Computed properties of Pd3Ni5 (R-3m)

The starting structure is that of Ni (Fm-3m), with 3/8 of the Ni replaced by Pd in one ordered arrangement.

Method
PBEsol: plane-wave DFT (our DFT code), gave the structure
MACE-MPA-0: machine-learned potential, relaxed for itself
r2SCAN: meta-GGA DFT (VASP), at the PBEsol geometry
rMS-RPBEl: meta-GGA DFT (VASP), at the PBEsol geometry

Computing times, on virtual CPUs of a shared AMD EPYC server
Method | k-points | One run
PBEsol (our DFT code) | 17×17×17 | 2.1 min on 8 CPUs
r2SCAN (VASP) | 17×17×17 | not given
rMS-RPBEl (VASP) | 17×17×17 | not given
MACE-MPA-0 | n/a | under 1 s on 1 CPU
PBEsol+DMFT (w2dynamics) | 14×14×14 | not given
One run is the wall time to compute the 8-atom cell from scratch, at fixed geometry with those k-points, plus any analysis of its bands, orbitals and charges, which differs between methods. DMFT's k-points and times are for primitive cells, which can have fewer atoms, and one run covers its bands and all the iterations of its loop.

rMS-RPBEl is a regularised meta-GGA “made simple”, meant for molecules on metals. The density of states is a broadened average over interpolated bands, and can be 20% or more from the value at the Fermi level itself. Bulk Pd3Ni5 was computed with parallel spins. At its relaxed geometry under PBEsol, one antiparallel start ends within 15 meV per magnetic atom, so the true order is left open. The k-mesh alone can make changes of about 3% in the density of states, so its trend here is hardly resolved.

Structure
data_Pd3Ni5
_symmetry_space_group_name_H-M 'R-3m'
_symmetry_Int_Tables_number 166
_cell_length_a 2.611
_cell_length_b 2.611
_cell_length_c 49.528
_cell_angle_alpha 90
_cell_angle_beta 90
_cell_angle_gamma 120
loop_
_atom_site_label
_atom_site_fract_x
_atom_site_fract_y
_atom_site_fract_z
Ni1 0 0 0
Ni2 0 0 0.3718
Ni3 0 0 0.1241
Pd1 0 0 0.252
Pd2 0 0 0.5

Properties
Property | Method and value
Formation energy (eV/atom) | PBEsol gives 0.085, MACE-MPA-0 gives 0.079
Bulk modulus (GPa) | MACE-MPA-0 gives 189
Density of states within 0.4 eV of E_F (states/eV per atom) | PBEsol gives 1.50, r2SCAN gives 0.90, rMS-RPBEl gives 0.85

Stability
At 0 K, PBEsol finds no imaginary vibration at the zone centre. In PBEsol it is unstable against its elements.